Tetragonal NbPd7 from first principles

The starting structure is a calculated one from the Alexandria database (agm005548121).

How was it computed?
Structure relaxed by r2SCAN in our DFT code. Also run on that structure: the hybrid HSE06 (our DFT code). Relaxed separately: PBEsol (our DFT code) and the machine-learned potential PET-MAD-S 1.6.

Computing times, on virtual CPUs of a shared AMD EPYC server
Method | k-points | One run
r2SCAN (our DFT code) | 9×9×9 | 79 s on 1 CPU
r2SCAN (VASP) | 9×9×9 | not given
PBEsol (our DFT code) | 9×9×9 | 48 s on 1 CPU
r2SCAN+SOC (our DFT code) | 9×9×9 | 1.8 min on 2 CPUs
HSE06 (our DFT code) | 9×9×9 | 71 s on 16 CPUs
PET-MAD-S 1.6 | n/a | under 1 s on 1 CPU
One run is the wall time to compute the 8-atom cell from scratch, at fixed geometry with those k-points, plus any analysis of its bands, orbitals and charges, which differs between methods.

HSE06 tends to make a metal's bands too wide and its moments too large, so a GGA is often nearer to measurement. The density of states is a broadened average over interpolated bands, and can be 20% or more from the value at the Fermi level itself.

What does the calculation predict?
Property | Method and value
Formation energy (eV/atom) | r2SCAN gives −0.301, PBEsol gives −0.300, PET-MAD-S 1.6 gives −0.313
Volume per atom (Å³) | r2SCAN gives 15.12, PBEsol gives 14.78, PET-MAD-S 1.6 gives 15.18
Bulk modulus (GPa) | PBEsol gives 211, PET-MAD-S 1.6 gives 173
Density of states at E_F (states/eV per atom) | r2SCAN gives 0.46, HSE06 gives 0.32, PBEsol gives 0.55
Shear modulus (GPa) | PBEsol gives 85, PET-MAD-S 1.6 gives 64
Debye temperature from elasticity (K) | PBEsol gives 366, PET-MAD-S 1.6 gives 318
Highest phonon at Γ (cm⁻¹) | PBEsol gives 230, PET-MAD-S 1.6 gives 214

It has no band gap in r2SCAN, and the states at the Fermi level are mainly Pd d. It has none in HSE06 either.

What is known of its stability?
At 0 K, PBEsol finds no imaginary vibration at the zone centre.

Where are the atoms?
The crystal is tetragonal (I4/mmm). Its primitive cell in fractional coordinates:
a, b, c = 3.952, 3.952, 8.233 Å; α, β, γ = 103.89°, 76.11°, 90°
Nb 0 0 0
Pd 0.5 0.5 0
Pd 0.2516 0.7484 0.4969
Pd 0.7484 0.2516 0.5031
Pd 0.6212 0.8788 0.7575
Pd 0.3788 0.1212 0.2425
Pd 0.1212 0.3788 0.7575
Pd 0.8788 0.6212 0.2425